Relaxed structures: CuGaSTe

In CuGaSTe, a fraction x of the S atoms was replaced by Se. Every composition used one cell of 8 atoms with 2 of these sites, and the atoms and the lattice relaxed.

CuGaSTe (I212121), relaxed in HSE06 (our DFT code):
{"group": "I2_12_12_1", "cell": {"a": 5.677, "b": 5.775, "c": 11.263}, "sites": [["Cu", "4c", 0, 0.25, 0.6], ["Ga", "4c", 0, 0.25, 0.1145], ["S", "4b", 0.25, 0.485, 0], ["Te", "4a", 0.2336, 0, 0.75]]}

CuGaSTe (I212121), relaxed in AM05 (VASP):
{"group": "I2_12_12_1", "cell": {"a": 5.624, "b": 5.672, "c": 11.262}, "sites": [["Cu", "4c", 0, 0.25, 0.599], ["Ga", "4c", 0, 0.25, 0.1144], ["S", "4b", 0.25, 0.4961, 0], ["Te", "4a", 0.2267, 0, 0.75]]}

CuGaSTe (I212121), relaxed in vdW-DF3-opt2 (Quantum ESPRESSO):
{"group": "I2_12_12_1", "cell": {"a": 5.651, "b": 5.706, "c": 11.337}, "sites": [["Cu", "4c", 0, 0.25, 0.5964], ["Ga", "4c", 0, 0.25, 0.1155], ["S", "4b", 0.25, 0.4953, 0], ["Te", "4a", 0.2252, 0, 0.75]]}

CuGaSTe (I212121), relaxed in HISS (our DFT code):
{"group": "I2_12_12_1", "cell": {"a": 5.654, "b": 5.761, "c": 11.188}, "sites": [["Cu", "4c", 0, 0.25, 0.6007], ["Ga", "4c", 0, 0.25, 0.1142], ["S", "4b", 0.25, 0.4819, 0], ["Te", "4a", 0.2365, 0, 0.75]]}

CuGaSTe (I212121), relaxed in LDA (SIESTA):
{"group": "I2_12_12_1", "cell": {"a": 5.568, "b": 5.635, "c": 11.169}, "sites": [["Cu", "4c", 0, 0.25, 0.5959], ["Ga", "4c", 0, 0.25, 0.1149], ["S", "4b", 0.25, 0.4974, 0], ["Te", "4a", 0.2237, 0, 0.75]]}

Cu2Ga2SeSTe2 (C2), relaxed in PBEsol (our DFT code):
{"group": "C2", "cell": {"a": 12.673, "b": 5.724, "c": 5.697, "beta": 116.34}, "sites": [["Cu", "4c", 0.1055, 0.2615, 0.8388], ["Ga", "4c", 0.1164, 0.741, 0.3723], ["S", "2b", 0, 0.5005, 0.5], ["Se", "2a", 0, 0.0022, 0], ["Te", "4c", 0.2499, 0.4961, 0.2285]]}

Cu2Ga2SeSTe2 (C2), relaxed in AM05 (VASP):
{"group": "C2", "cell": {"a": 12.706, "b": 5.744, "c": 5.714, "beta": 116.37}, "sites": [["Cu", "4c", 0.1061, 0.2617, 0.8398], ["Ga", "4c", 0.1163, 0.7409, 0.3724], ["S", "2b", 0, 0.5012, 0.5], ["Se", "2a", 0, 0.0008, 0], ["Te", "4c", 0.25, 0.4964, 0.2295]]}

Cu2Ga2SeSTe2 (C2), relaxed in vdW-DF3-opt2 (Quantum ESPRESSO):
{"group": "C2", "cell": {"a": 12.776, "b": 5.777, "c": 5.746, "beta": 116.29}, "sites": [["Cu", "4c", 0.104, 0.2614, 0.836], ["Ga", "4c", 0.1171, 0.7414, 0.3723], ["S", "2b", 0, 0.5028, 0.5], ["Se", "2a", 0, 0.0012, 0], ["Te", "4c", 0.2498, 0.4953, 0.2283]]}

Cu2Ga2SeSTe2 (C2), relaxed in HISS (our DFT code):
{"group": "C2", "cell": {"a": 12.656, "b": 5.817, "c": 5.74, "beta": 116.57}, "sites": [["Cu", "4c", 0.1073, 0.2617, 0.8415], ["Ga", "4c", 0.1161, 0.7413, 0.3721], ["S", "2b", 0, 0.5143, 0.5], ["Se", "2a", 0, 0.9872, 0], ["Te", "4c", 0.25, 0.9963, 0.7609]]}

Cu2Ga2SeSTe2 (C2), relaxed in LDA (SIESTA):
{"group": "C2", "cell": {"a": 12.589, "b": 5.71, "c": 5.664, "beta": 116.34}, "sites": [["Cu", "4c", 0.1037, 0.2622, 0.8346], ["Ga", "4c", 0.1169, 0.7406, 0.3732], ["S", "2b", 0, 0.5011, 0.5], ["Se", "2a", 0, 0.0025, 0], ["Te", "4c", 0.2497, 0.4955, 0.2264]]}

CuGaSeTe (I212121), relaxed in HISS (our DFT code):
{"group": "I2_12_12_1", "cell": {"a": 5.818, "b": 5.873, "c": 11.474}, "sites": [["Cu", "4c", 0, 0.25, 0.6129], ["Ga", "4c", 0, 0.25, 0.1183], ["Se", "4b", 0.25, 0.4909, 0], ["Te", "4a", 0.2415, 0, 0.75]]}
